BaBi (P63/mmc)

The starting structure is a calculated one from the Alexandria database (agm003284120).

Method
Structure relaxed by r2SCAN in the program VASP. Also run on that structure: RPA@r2SCAN (VASP). Relaxed separately: PBEsol (VASP) and the machine-learned potential MACE-MPA-0.

Computing times, on virtual CPUs of a shared Intel Xeon server
Method | k-points | One run
r2SCAN (VASP) | 9×9×6 | not given
r2SCAN (GPAW) | 9×9×6 | 2.4 min on 8 CPUs
PBEsol (VASP) | 9×9×6 | not given
SCAN (VASP) | 9×9×6 | not given
HSE06 (VASP) | 8×8×6 | not given
revPBE0 (VASP) | 4×4×3 | not given
RPA@r2SCAN (VASP) | n/a | not given
MACE-MPA-0 | n/a | under 1 s on 1 CPU
One run is the wall time to compute the 4-atom cell from scratch, at fixed geometry with those k-points, plus any analysis of its bands, orbitals and charges, which differs between methods. HSE06 (VASP) takes its exact exchange from every second k-point along each axis. Semilocal runs correct the energies, forces and stresses of revPBE0 (VASP) for a coarse k-mesh, and a single run's time leaves them out. The RPA's time for a cell covers about twenty starts of its program, on the primitive cell and several k-meshes, which count as one run.

A machine-learned potential finds that this structure, once disturbed, distorts and gains at least 19 meV per atom. The RPA's numerical error is about 5 meV per atom in a crystal with a clear gap and 15 in one without, or at times three times that, so it doesn't resolve smaller differences.

Structure
The crystal is hexagonal (P63/mmc). Its primitive cell in fractional coordinates:
a, b, c = 5.526, 5.526, 6.876 Å; α, β, γ = 90°, 90°, 120°
Ba 0.3333 0.6667 0.25
Ba 0.6667 0.3333 0.75
Bi 0 0 0
Bi 0 0 0.5

Stability
At 0 K, PBEsol finds it unstable, with imaginary vibration at the zone centre (down to 67i cm⁻¹).

Properties
Property | Method and value
Formation energy (eV/atom) | r2SCAN gives −1.071, PBEsol gives −0.886, RPA@r2SCAN gives −1.014, MACE-MPA-0 gives −0.880
Volume per atom (Å³) | r2SCAN gives 45.47, PBEsol gives 43.49, MACE-MPA-0 gives 46.18
Bulk modulus (GPa) | MACE-MPA-0 gives 25
Shear modulus (GPa) | MACE-MPA-0 gives 14
Highest TO phonon at Γ (cm⁻¹) | PBEsol gives 95, MACE-MPA-0 gives 89

It has no band gap in r2SCAN. It has none in HSE06 either.